Relaxed structures: CdHgS2

Biaxial strain was applied to CdHgS2 in the (001) plane. Positive strain is tensile. Indices refer to the conventional cell of the ordered crystal (Pna21). On the hexagonal axes of the simpler crystal in which Cd and Hg aren't told apart, (001) is of the type {0001}. The atoms and the rest of the lattice relaxed, so that the only stress is the imposed one.

CdHgS2 (Pna21), -1.5% biaxial strain in the (001) plane, relaxed in HSE06:
{"group": "Pna2_1", "cell": {"a": 7.132, "b": 8.228, "c": 6.898}, "sites": [["Cd", "4a", 0.0836, 0.6247, 0.9976], ["Hg", "4a", 0.0842, 0.1249, 0.9959], ["S", "4a", 0.0821, 0.6242, 0.6288], ["S", "4a", 0.0839, 0.126, 0.6259]]}

CdHgS2 (Pna21), -1.5% biaxial strain in the (001) plane, relaxed in PBEsol:
{"group": "Pna2_1", "cell": {"a": 7.064, "b": 8.15, "c": 6.843}, "sites": [["Cd", "4a", 0.0835, 0.6245, 0.9973], ["Hg", "4a", 0.0848, 0.1247, 0.9954], ["S", "4a", 0.0814, 0.6241, 0.6297], ["S", "4a", 0.0842, 0.1265, 0.6259]]}

CdHgS2 (Pna21), -1.5% biaxial strain in the (001) plane, relaxed in r2SCAN:
{"group": "Pna2_1", "cell": {"a": 7.13, "b": 8.225, "c": 6.907}, "sites": [["Cd", "4a", 0.0836, 0.6244, 0.9977], ["Hg", "4a", 0.0849, 0.1251, 0.9948], ["S", "4a", 0.0815, 0.624, 0.6302], ["S", "4a", 0.084, 0.1264, 0.6256]]}

CdHgS2 (Pna21), -0.75% biaxial strain in the (001) plane, relaxed in HSE06:
{"group": "Pna2_1", "cell": {"a": 7.186, "b": 8.291, "c": 6.853}, "sites": [["Cd", "4a", 0.0837, 0.6248, 0.9989], ["Hg", "4a", 0.0839, 0.1247, 0.9981], ["S", "4a", 0.0822, 0.6242, 0.6269], ["S", "4a", 0.084, 0.1262, 0.6243]]}

CdHgS2 (Pna21), -0.75% biaxial strain in the (001) plane, relaxed in PBEsol:
{"group": "Pna2_1", "cell": {"a": 7.118, "b": 8.212, "c": 6.796}, "sites": [["Cd", "4a", 0.0836, 0.6247, 0.9987], ["Hg", "4a", 0.0846, 0.1245, 0.9978], ["S", "4a", 0.0815, 0.624, 0.6276], ["S", "4a", 0.0842, 0.1265, 0.6241]]}

CdHgS2 (Pna21), -0.75% biaxial strain in the (001) plane, relaxed in r2SCAN:
{"group": "Pna2_1", "cell": {"a": 7.184, "b": 8.288, "c": 6.858}, "sites": [["Cd", "4a", 0.0837, 0.6246, 0.9989], ["Hg", "4a", 0.0844, 0.1247, 0.9975], ["S", "4a", 0.0816, 0.6238, 0.6279], ["S", "4a", 0.0842, 0.1266, 0.6239]]}

CdHgS2 (Pna21), +0.75% biaxial strain in the (001) plane, relaxed in HSE06:
{"group": "Pna2_1", "cell": {"a": 7.295, "b": 8.416, "c": 6.764}, "sites": [["Cd", "4a", 0.0839, 0.6249, 0.0016], ["Hg", "4a", 0.0835, 0.1245, 0.0022], ["S", "4a", 0.0824, 0.6241, 0.6233], ["S", "4a", 0.0839, 0.1262, 0.6211]]}

CdHgS2 (Pna21), +0.75% biaxial strain in the (001) plane, relaxed in PBEsol:
{"group": "Pna2_1", "cell": {"a": 7.225, "b": 8.336, "c": 6.701}, "sites": [["Cd", "4a", 0.0838, 0.625, 0.0016], ["Hg", "4a", 0.0841, 0.1244, 0.0023], ["S", "4a", 0.0816, 0.6238, 0.6237], ["S", "4a", 0.0843, 0.1266, 0.6206]]}

CdHgS2 (Pna21), +0.75% biaxial strain in the (001) plane, relaxed in r2SCAN:
{"group": "Pna2_1", "cell": {"a": 7.293, "b": 8.413, "c": 6.76}, "sites": [["Cd", "4a", 0.0839, 0.6249, 0.0016], ["Hg", "4a", 0.0837, 0.1243, 0.0024], ["S", "4a", 0.0817, 0.6236, 0.6238], ["S", "4a", 0.0844, 0.1269, 0.6204]]}

CdHgS2 (Pna21), +1.5% biaxial strain in the (001) plane, relaxed in HSE06:
{"group": "Pna2_1", "cell": {"a": 7.349, "b": 8.479, "c": 6.72}, "sites": [["Cd", "4a", 0.0839, 0.625, 0.003], ["Hg", "4a", 0.0833, 0.1245, 0.004], ["S", "4a", 0.0824, 0.6241, 0.6217], ["S", "4a", 0.0839, 0.1262, 0.6195]]}

CdHgS2 (Pna21), +1.5% biaxial strain in the (001) plane, relaxed in PBEsol:
{"group": "Pna2_1", "cell": {"a": 7.279, "b": 8.398, "c": 6.654}, "sites": [["Cd", "4a", 0.0839, 0.6251, 0.0031], ["Hg", "4a", 0.084, 0.1244, 0.0043], ["S", "4a", 0.0817, 0.6238, 0.6219], ["S", "4a", 0.0842, 0.1265, 0.6189]]}

CdHgS2 (Pna21), +1.5% biaxial strain in the (001) plane, relaxed in r2SCAN:
{"group": "Pna2_1", "cell": {"a": 7.347, "b": 8.475, "c": 6.713}, "sites": [["Cd", "4a", 0.084, 0.625, 0.0031], ["Hg", "4a", 0.0834, 0.1243, 0.0046], ["S", "4a", 0.0818, 0.6236, 0.6219], ["S", "4a", 0.0844, 0.1269, 0.6187]]}

CdHgS2 (Pna21), +1.5% biaxial strain in the (001) plane, other dimensions held, relaxed in HSE06:
{"group": "Pna2_1", "cell": {"a": 7.349, "b": 8.479, "c": 6.808}, "sites": [["Cd", "4a", 0.0839, 0.6249, 0.0016], ["Hg", "4a", 0.0834, 0.1246, 0.0022], ["S", "4a", 0.0824, 0.6241, 0.6232], ["S", "4a", 0.0839, 0.1262, 0.6211]]}

CdHgS2 (Pna21), +1.5% biaxial strain in the (001) plane, other dimensions held, relaxed in PBEsol:
{"group": "Pna2_1", "cell": {"a": 7.279, "b": 8.398, "c": 6.748}, "sites": [["Cd", "4a", 0.0837, 0.625, 0.0016], ["Hg", "4a", 0.084, 0.1244, 0.0023], ["S", "4a", 0.0817, 0.6238, 0.6237], ["S", "4a", 0.0843, 0.1265, 0.6207]]}

CdHgS2 (Pna21), +1.5% biaxial strain in the (001) plane, other dimensions held, relaxed in r2SCAN:
{"group": "Pna2_1", "cell": {"a": 7.347, "b": 8.475, "c": 6.809}, "sites": [["Cd", "4a", 0.0839, 0.6249, 0.0016], ["Hg", "4a", 0.0835, 0.1244, 0.0024], ["S", "4a", 0.0818, 0.6235, 0.6238], ["S", "4a", 0.0844, 0.1268, 0.6204]]}
